Computed properties of Fe3RuPtNi (P3m1)

This crystal was modelled from Fe3CoPtNi (P3m1; itself made from CoFe by substitution) by replacing Co by Ru.

How was it computed?
The geometry is from LDA (our DFT code, 420 eV cutoff) under symmetry constraints. Single-point runs followed with PBE (VASP). Values from the machine-learned potential MACE-MPA-0 follow a separate relaxation.

Computing times, on virtual CPUs of a shared Intel Xeon (Granite Rapids) server
Method | k-points | One run
LDA (our DFT code) | 11×11×7 | 91 s on 4 CPUs
PBE (VASP) | 11×11×7 | not given
MACE-MPA-0 | n/a | under 1 s on 1 CPU
One run is the wall time to compute the 6-atom cell from scratch, at fixed geometry with those k-points, plus any analysis of its bands, orbitals and charges, which differs between methods.

Bulk Fe3RuPtNi was computed with parallel spins. At its relaxed geometry under LDA, the lower of two antiparallel starts ends about 25 meV per magnetic atom lower, so the moment, gap and stability given are not the ground state's.

Where are the atoms?
{"space_group": "P3m1 (No. 156)", "abc_angstrom": [4.023, 4.023, 5.032], "angles": [90, 90, 120], "sites": [["Fe", "1a", 0, 0, 0.9977], ["Fe", "1b", 0.3333, 0.6667, 0.772], ["Fe", "1c", 0.6667, 0.3333, 0.2292], ["Ru", "1c", 0.6667, 0.3333, 0.7584], ["Ni", "1b", 0.3333, 0.6667, 0.2502], ["Pt", "1a", 0, 0, 0.4925]]}

What is known of its stability?
At 0 K, MACE-MPA-0 finds it unstable, with imaginary vibration in a supercell of 48 atoms (down to 32i cm⁻¹). In LDA it is unstable against its elements.

What does the calculation predict?
Property | Method and value
Formation energy (eV/atom) | LDA gives 0.096, MACE-MPA-0 gives 0.055
Spin moment per atom (μB) | LDA gives 1.09, PBE gives 1.19
Volume per atom (Å³) | LDA gives 11.76, MACE-MPA-0 gives 12.99
Bulk modulus (GPa) | MACE-MPA-0 gives 194

It has no band gap in LDA.